Relaxed structures: Pt3Au

In Pt3Au, one Au atom in 8 was replaced by Fe, Co or Cu. All runs used one cell of 32 atoms, in which the atoms and the lattice relaxed.

Fe substituting for Au in Pt3Au (Pm-3m), 1 in 8, spin-polarized, relaxed in r2SCAN (VASP):
{"group": "Pm-3m", "cell": {"a": 7.946}, "sites": [["Au", "1b", 0.5, 0.5, 0.5], ["Au", "3c", 0, 0.5, 0.5], ["Au", "3d", 0, 0, 0.5], ["Fe", "1a", 0, 0, 0], ["Pt", "12i", 0, 0.2452, 0.2452], ["Pt", "12j", 0.2491, 0.2491, 0.5]]}

Fe substituting for Au in Pt3Au (Pm-3m), 1 in 8, spin-polarized, relaxed in PBEsol (VASP):
{"group": "Pm-3m", "cell": {"a": 7.884}, "sites": [["Au", "1b", 0.5, 0.5, 0.5], ["Au", "3c", 0, 0.5, 0.5], ["Au", "3d", 0, 0, 0.5], ["Fe", "1a", 0, 0, 0], ["Pt", "12i", 0, 0.2453, 0.2453], ["Pt", "12j", 0.2491, 0.2491, 0.5]]}

Co substituting for Au in Pt3Au (Pm-3m), 1 in 8, spin-polarized, relaxed in r2SCAN (VASP):
{"group": "Pm-3m", "cell": {"a": 7.942}, "sites": [["Au", "1b", 0.5, 0.5, 0.5], ["Au", "3c", 0, 0.5, 0.5], ["Au", "3d", 0, 0, 0.5], ["Co", "1a", 0, 0, 0], ["Pt", "12i", 0, 0.2448, 0.2448], ["Pt", "12j", 0.2492, 0.2492, 0.5]]}

Co substituting for Au in Pt3Au (Pm-3m), 1 in 8, spin-polarized, relaxed in PBEsol (VASP):
{"group": "Pm-3m", "cell": {"a": 7.88}, "sites": [["Au", "1b", 0.5, 0.5, 0.5], ["Au", "3c", 0, 0.5, 0.5], ["Au", "3d", 0, 0, 0.5], ["Co", "1a", 0, 0, 0], ["Pt", "12i", 0, 0.2451, 0.2451], ["Pt", "12j", 0.2492, 0.2492, 0.5]]}

Cu substituting for Au in Pt3Au (Pm-3m), 1 in 8, relaxed in r2SCAN (VASP):
{"group": "Pm-3m", "cell": {"a": 7.942}, "sites": [["Au", "1b", 0.5, 0.5, 0.5], ["Au", "3c", 0, 0.5, 0.5], ["Au", "3d", 0, 0, 0.5], ["Cu", "1a", 0, 0, 0], ["Pt", "12i", 0, 0.2455, 0.2455], ["Pt", "12j", 0.2491, 0.2491, 0.5]]}

Cu substituting for Au in Pt3Au (Pm-3m), 1 in 8, relaxed in PBEsol (VASP):
{"group": "Pm-3m", "cell": {"a": 7.882}, "sites": [["Au", "1b", 0.5, 0.5, 0.5], ["Au", "3c", 0, 0.5, 0.5], ["Au", "3d", 0, 0, 0.5], ["Cu", "1a", 0, 0, 0], ["Pt", "12i", 0, 0.2458, 0.2458], ["Pt", "12j", 0.2491, 0.2491, 0.5]]}
